Monoclinic Fe5Ni3 from first principles

The starting structure is that of Fe (Im-3m), with 3/8 of the Fe replaced by Ni in one ordered arrangement.

Method
PBEsol: plane-wave DFT (VASP), gave the structure
PET-OMat-S: machine-learned potential, relaxed for itself

Computing times, on virtual CPUs of a shared server
Method | k-points | One run
PBEsol (VASP) | 9×9×16 | 4.5 min on 16 CPUs
PET-OMat-S | n/a | under 1 s on 1 CPU
One run is the wall time to compute the 8-atom cell from scratch, at fixed geometry with those k-points, plus any analysis of its bands, orbitals and charges, which differs between methods.

The density of states is a broadened average over interpolated bands, and can be 20% or more from the value at the Fermi level itself. Bulk Fe5Ni3 was computed with parallel spins. At its relaxed geometry under PBEsol, one antiparallel start ends about 130 meV per magnetic atom higher, and no other order was tried.

Structure
{"space_group": "C2 (No. 5)", "abc_angstrom": [4.868, 14.707, 2.443], "angles": [90, 94.52, 90], "sites": [["Fe", "2a", 0, 0.0032, 0], ["Fe", "2a", 0, 0.5041, 0], ["Fe", "4c", 0.2531, 0.3738, 0.5222], ["Fe", "2a", 0, 0.743, 0], ["Ni", "4c", 0.2463, 0.126, 0.4969], ["Ni", "2a", 0, 0.2501, 0]]}

Properties
Property | PBEsol | PET-OMat-S
Formation energy (eV/atom) | 0.021 | 0.003
Spin moment per atom (μB) | 1.77 | n/a
Volume per atom (Å³) | 10.90 | 11.36
Bulk modulus (GPa) | n/a | 158
Density of states at E_F (states/eV per atom) | 0.84 | n/a

It has no band gap in PBEsol, and the states at the Fermi level are mainly Fe d and Ni d. The force field EAM has no result, as it relaxes the parent to another structure.

Experiment
A sample of this composition has been made, with a cell that fits Fm-3m (Kądziołka-Gaweł et al., 2008).

Stability
At 0 K, PET-OMat-S finds no imaginary vibration in a supercell of 32 atoms. In PBEsol it is unstable against its elements.